Relaxed structures: Zr3NbN4

One point defect at a time was put into Zr3NbN4: N vacancy (next to 1 Nb and 5 Zr); Zr vacancy (site 1 of 2); O interstitial. The perfect cell has 32 atoms. Its lattice was held, and the atoms relaxed.

A neutral N vacancy (next to 1 Nb and 5 Zr) in Zr3NbN4 (Cmmm), 32-atom cell, relaxed in PBEsol:
{"group": "Fmm2", "cell": {"a": 6.368, "b": 12.762, "c": 18.023}, "sites": [["N", "4a", 0, 0, 0.1247], ["N", "4a", 0, 0, 0.3731], ["N", "4a", 0, 0, 0.8766], ["N", "8c", 0, 0.2494, 0.8744], ["N", "8c", 0, 0.2495, 0.6256], ["N", "16e", 0.2466, 0.1265, 0.7504], ["N", "16e", 0.2475, 0.124, 0.5001], ["Nb", "4a", 0, 0, 0.0017], ["Nb", "4a", 0, 0, 0.4956], ["Nb", "8c", 0, 0.2462, 0.2487], ["Zr", "4a", 0, 0, 0.2486], ["Zr", "4a", 0, 0, 0.7529], ["Zr", "8c", 0, 0.2484, 0.0007], ["Zr", "16e", 0.244, 0.127, 0.1249], ["Zr", "16e", 0.2485, 0.1245, 0.3754]]}

A neutral Zr vacancy (site 1 of 2) in Zr3NbN4 (Cmmm), 32-atom cell, relaxed in PBEsol:
{"group": "C2/m", "cell": {"a": 12.762, "b": 6.368, "c": 11.042, "beta": 125.3}, "sites": [["N", "4i", 0.1211, 0.5, 0.7501], ["N", "4i", 0.1257, 0, 0.2506], ["N", "4i", 0.128, 0.5, 0.2464], ["N", "4i", 0.1294, 0, 0.7525], ["N", "8j", 0.1255, 0.2502, 0.5004], ["N", "8j", 0.1294, 0.2618, 0.0031], ["Nb", "8j", 0.2458, 0.2327, 0.2443], ["Zr", "2b", 0, 0.5, 0], ["Zr", "2c", 0, 0, 0.5], ["Zr", "2d", 0, 0.5, 0.5], ["Zr", "4i", 0.2409, 0, 0.0032], ["Zr", "4i", 0.2468, 0.5, 0.4936], ["Zr", "8j", 0, 0.2445, 0.7574]]}

A neutral O interstitial in Zr3NbN4 (Cmmm), 32-atom cell, relaxed in PBEsol:
{"group": "Fmm2", "cell": {"a": 6.368, "b": 12.762, "c": 18.023}, "sites": [["N", "8b", 0.25, 0.25, 0.1254], ["N", "8b", 0.25, 0.25, 0.375], ["N", "8c", 0, 0.12, 0.2492], ["N", "8c", 0, 0.124, 0.4988], ["N", "8c", 0, 0.1277, 0.749], ["N", "8c", 0, 0.1464, 0.9895], ["N", "8d", 0.2239, 0, 0.6369], ["N", "8d", 0.246, 0, 0.3765], ["Nb", "8b", 0.25, 0.25, 0.0032], ["Nb", "8d", 0.2297, 0, 0.7537], ["O", "4a", 0, 0, 0.0594], ["Zr", "8b", 0.25, 0.25, 0.2496], ["Zr", "8c", 0, 0.1234, 0.8725], ["Zr", "8c", 0, 0.1258, 0.1272], ["Zr", "8c", 0, 0.1268, 0.6241], ["Zr", "8c", 0, 0.1272, 0.3739], ["Zr", "8d", 0.2437, 0, 0.497]]}
